Relaxed structures: SnGeSSe3

One point defect at a time was put into SnGeSSe3: Sn-on-S antisite; Se vacancy (site 3 of 3); Se-on-Sn antisite. The perfect cell has 24 atoms. Its lattice was held, and the atoms relaxed.

SnGeSSe3 (C2/m), relaxed in r2SCAN+D3(BJ):
{"group": "C2/m", "cell": {"a": 25.346, "b": 3.674, "c": 6.347, "beta": 104.41}, "sites": [["Ge", "2a", 0, 0, 0], ["Ge", "2d", 0, 0.5, 0.5], ["S", "4i", 0.1902, 0.5, 0.0228], ["Se", "4i", 0.0598, 0.5, 0.2256], ["Se", "4i", 0.0598, 0, 0.727], ["Se", "4i", 0.1841, 0, 0.5185], ["Sn", "4i", 0.2496, 0, 0.2465]]}

SnGeSSe3 (started in C2/m), relaxed in rVV10 (doubtful: it relaxed to a cell whose proportions differ from the given one's by over 8%):
{"group": "P-1", "cell": {"a": 3.788, "b": 6.533, "c": 12.444, "alpha": 104.94, "beta": 98.75, "gamma": 90.0}, "sites": [["Ge", "1a", 0, 0, 0], ["Ge", "1e", 0.5, 0.5, 0], ["S", "2i", 0.3127, 0.9794, 0.6253], ["Se", "2i", 0.0635, 0.7312, 0.1269], ["Se", "2i", 0.1806, 0.515, 0.3608], ["Se", "2i", 0.4368, 0.7722, 0.873], ["Sn", "2i", 0.2496, 0.2457, 0.4994]]}

A neutral Se vacancy (site 3 of 3) in SnGeSSe3 (C2/m), 24-atom cell, relaxed in r2SCAN+D3(BJ):
23
Lattice="-1.5717 -3.6742 6.1492 1.5717 -3.6742 -6.1492 12.673 1.8371 -0.0164" pbc="T T T"
Sn 7.524 -3.647 -4.645
Se 8.861 -1.801 -3.207
Se 5.444 -3.635 -2.963
Se 1.87 -3.792 -1.729
Sn 6.74 -5.483 -1.53
Sn 6.768 -1.808 -1.523
Se 11.506 -3.714 -1.373
Se 11.39 0.182 -1.124
S 7.913 -3.646 -0.145
S 7.893 0.041 -0.15
Ge 12.625 -1.864 -0.017
S 4.799 -5.487 0.13
S 4.806 -1.819 0.124
Se 1.103 -5.607 1.318
Se 1.233 -1.859 1.411
Sn 5.961 -3.647 1.503
Se 10.673 -1.493 1.709
Ge 11.54 -3.719 2.967
Se 7.255 -1.807 2.95
Se 3.872 -3.664 3.17
Ge -0.589 -2.041 3.214
Se 0.433 -3.956 4.346
Ge -1.326 -3.708 6.029

A neutral Se vacancy (site 3 of 3) in SnGeSSe3 (C2/m), 24-atom cell, relaxed in rVV10 (doubtful: it relaxed to a cell whose proportions differ from the given one's by over 8%):
23
Lattice="-1.6077 -3.7877 6.3319 1.6077 -3.7877 -6.3319 12.2973 1.8938 -0.1871" pbc="T T T"
Sn 7.351 -3.757 -4.878
Se 8.753 -1.845 -3.408
Se 5.243 -3.728 -3.126
Se 1.905 -3.89 -1.819
Sn 6.547 -5.647 -1.664
Se 11.105 -3.865 -1.604
Sn 6.615 -1.86 -1.65
Se 10.958 0.144 -1.345
S 7.763 -3.757 -0.231
Ge 12.243 -1.951 -0.202
S 7.718 0.064 -0.239
Ge 0.221 -0.06 -0.102
S 4.576 -5.65 0.047
S 4.596 -1.886 0.034
Se 1.106 -5.791 1.388
Sn 5.769 -3.758 1.453
Se 1.239 -1.903 1.467
Se 10.229 -1.57 1.558
Ge 11.2 -3.782 2.936
Se 7.071 -1.863 2.942
Se 3.632 -3.793 3.169
Ge -0.633 -2.107 3.307
Se 0.447 -4.028 4.519

A neutral Se-on-Sn antisite in SnGeSSe3 (C2/m), 24-atom cell, relaxed in r2SCAN+D3(BJ):
24
Lattice="-1.5717 -3.6742 6.1492 1.5717 -3.6742 -6.1492 12.673 1.8371 -0.0164" pbc="T T T"
Se 7.532 -3.672 -4.548
Se 12.307 -1.841 -4.524
Se 8.798 -1.866 -3.188
Se 5.469 -3.673 -2.975
Se 1.961 -3.678 -1.727
Sn 6.719 -5.524 -1.454
Sn 6.718 -1.821 -1.454
Se 11.516 -0.007 -1.452
Se 11.519 -3.669 -1.431
S 7.868 -3.672 -0.11
S 7.922 0.001 -0.128
Ge 0.008 -3.679 -0.032
S 4.763 -5.51 0.169
S 4.762 -1.837 0.168
Se 1.169 -1.843 1.344
Se 1.171 -5.509 1.358
Sn 5.888 -3.672 1.517
Se 10.733 -1.836 1.634
Ge -0.777 -5.512 3.035
Ge -0.776 -1.839 3.037
Se 7.227 -1.805 2.963
Se 3.847 -3.672 3.231
Se 0.377 -3.675 4.441
Ge 11.108 -1.835 6.098

A neutral Se-on-Sn antisite in SnGeSSe3 (C2/m), 24-atom cell, relaxed in rVV10 (doubtful: it relaxed to a cell whose proportions differ from the given one's by over 8%):
24
Lattice="-1.6077 -3.7877 6.3319 1.6077 -3.7877 -6.3319 12.2973 1.8938 -0.1871" pbc="T T T"
Se 11.919 -1.905 -4.845
Se 7.377 -3.786 -4.73
Se 8.666 -1.924 -3.36
Se 5.26 -3.79 -3.133
Se 2.027 -3.791 -1.799
Se 11.098 -0.007 -1.693
Sn 6.534 -5.701 -1.557
Se 11.114 -3.779 -1.648
Sn 6.531 -1.874 -1.557
S 7.705 -3.786 -0.194
S 7.769 0 -0.221
Ge 0.011 -3.795 -0.041
S 4.541 -5.676 0.103
S 4.542 -1.9 0.101
Se 1.206 -5.678 1.387
Se 1.207 -1.898 1.358
Sn 5.682 -3.786 1.473
Se 10.309 -1.886 1.503
Ge 11.5 -3.789 2.926
Se 7.061 -1.863 2.976
Ge -0.782 -1.895 3.113
Se 3.597 -3.785 3.253
Se 0.392 -3.788 4.574
Ge 10.693 -1.884 6.098
